Hexagonal DyCoPt from first principles

The starting structure is that of CePtZn (P21/c), with Ce replaced by Dy, and Zn replaced by Co.

VASP relaxed the atoms and the lattice in PBE, with PBE PAW potentials (Co, Dy_3, Pt), a 520 eV cutoff, Gaussian smearing of 0.1 eV and 4×6×4 k-points along the computed cell's own vectors. The spins are collinear and spin–orbit coupling is left out, so no moment has an orbital part. An atom's moment is the part within a sphere round it, so the atoms' moments needn't add up to the cell's. In a test, a search of spin orders like the one below ended with antiparallel spins for three in four known antiferromagnets, and with parallel ones for seven in eight ferromagnets.

Computing times, on virtual CPUs of a shared Intel Xeon server
Method | k-points | Work | Runs | Total CPU time
PBE (VASP) | 4×6×4 | 1 cell of 12 atoms, relaxed | 13 | 13 h
A total includes any relaxation, mostly from another method's geometry, and further runs for band edges, spin states, other properties or references, whose cells and meshes can differ.

The atoms moved far, or the cell changed much in shape, as it relaxed. So its bonds may not be those of the starting structure. The 4f electrons of Dy are frozen in the core, as in Dy³⁺, so no computed moment includes theirs. By Hund's rules the free ion has 10 μB, from spin and orbit together, and a crystal's field can lower that. The PBE formation energy is against the pure elements, each relaxed by the same method, and has no fitted corrections. In a test on known compounds, such values lay typically 0.05 eV per atom from measured enthalpies, and over 0.18 in one case of ten. It doesn't show whether the crystal is stable against other compounds.

The crystal is hexagonal (P63/mmc). Its 12-atom cell in POSCAR format:
DyCoPt
1.0
7.689 0 0
0 4.1281 0
0 0 7.1501
Co Dy Pt
4 4 4
Direct
0.25 0.75 0.4167
0.75 0.75 0.0833
0.75 0.25 0.5833
0.25 0.25 0.9167
0.5 0.25 0.25
0 0.75 0.75
0 0.25 0.25
0.5 0.75 0.75
0.25 0.75 0.0833
0.75 0.75 0.4167
0.25 0.25 0.5833
0.75 0.25 0.9167

Spin moments in μB, without the 4f electrons of Dy, in the same order of atoms:
PBE: 0.27 0.27 0.27 0.27 −0.04 −0.04 −0.04 −0.04 0.02 0.02 0.02 0.02

Net spin moment of the 12-atom cell, without the 4f electrons of Dy: PBE gives 0.93 μB
Formation energy: PBE gives −0.650 eV/atom
Volume: PBE gives 18.91 Å³ per atom

In PBE the state given has parallel spins, and no gap or one of under 0.1 eV. Its spins started with sizes of 2.5 μB on Co. The crystal was first relaxed from a start with parallel spins, and two other patterns of signs were then tried at that geometry. The first state is the one given. The nearest other had antiparallel spins that cancel, and lay within 1 meV per atom of Co of it, above or below. So small a difference leaves the true order open. The relaxation kept the symmetry of the atoms and their starting spins. Any distortions of under 0.02 Å were then averaged out. The crystal started in the space group Pnma and ended in P63/mmc.